Relaxed structures: La3Y3Ta2O14

In La3Y3Ta2O14, a fraction x of the Ta atoms was replaced by Nb. Every composition used one cell of 22 atoms with 2 of these sites, and the atoms and the lattice relaxed.

La3Y3Ta2O14 (Pm), relaxed in PBEsol (VASP):
{"group": "Pm", "cell": {"a": 6.507, "b": 7.608, "c": 6.524, "beta": 110.47}, "sites": [["La", "1b", 0.475, 0.5, 0.9287], ["La", "2c", 0.9975, 0.2472, 0.0008], ["O", "1a", 0.1597, 0, 0.8771], ["O", "1a", 0.4097, 0, 0.4411], ["O", "1a", 0.8829, 0, 0.1649], ["O", "1b", 0.0976, 0.5, 0.8446], ["O", "1b", 0.5792, 0.5, 0.5555], ["O", "1b", 0.8442, 0.5, 0.1281], ["O", "2c", 0.1916, 0.2925, 0.4618], ["O", "2c", 0.4292, 0.2666, 0.176], ["O", "2c", 0.5782, 0.2113, 0.8198], ["O", "2c", 0.8185, 0.2135, 0.5512], ["Ta", "2c", 0.502, 0.2472, 0.4963], ["Y", "1a", 0.058, 0, 0.5173], ["Y", "1a", 0.5174, 0, 0.0443], ["Y", "1b", 0.9422, 0.5, 0.4863]]}

La3Y3Nb2O14 (Pm), relaxed in PBEsol (VASP):
{"group": "Pm", "cell": {"a": 6.495, "b": 7.601, "c": 6.514, "beta": 110.55}, "sites": [["La", "1b", 0.4735, 0.5, 0.9238], ["La", "2c", 0.9963, 0.2471, 0.9997], ["Nb", "2c", 0.502, 0.2471, 0.4953], ["O", "1a", 0.1598, 0, 0.878], ["O", "1a", 0.4088, 0, 0.4382], ["O", "1a", 0.8838, 0, 0.1664], ["O", "1b", 0.0966, 0.5, 0.8441], ["O", "1b", 0.5804, 0.5, 0.5571], ["O", "1b", 0.8433, 0.5, 0.1274], ["O", "2c", 0.1933, 0.2935, 0.4643], ["O", "2c", 0.4292, 0.2677, 0.1762], ["O", "2c", 0.5783, 0.2099, 0.8197], ["O", "2c", 0.8184, 0.2133, 0.5517], ["Y", "1a", 0.0614, 0, 0.5184], ["Y", "1a", 0.5181, 0, 0.0469], ["Y", "1b", 0.939, 0.5, 0.4857]]}
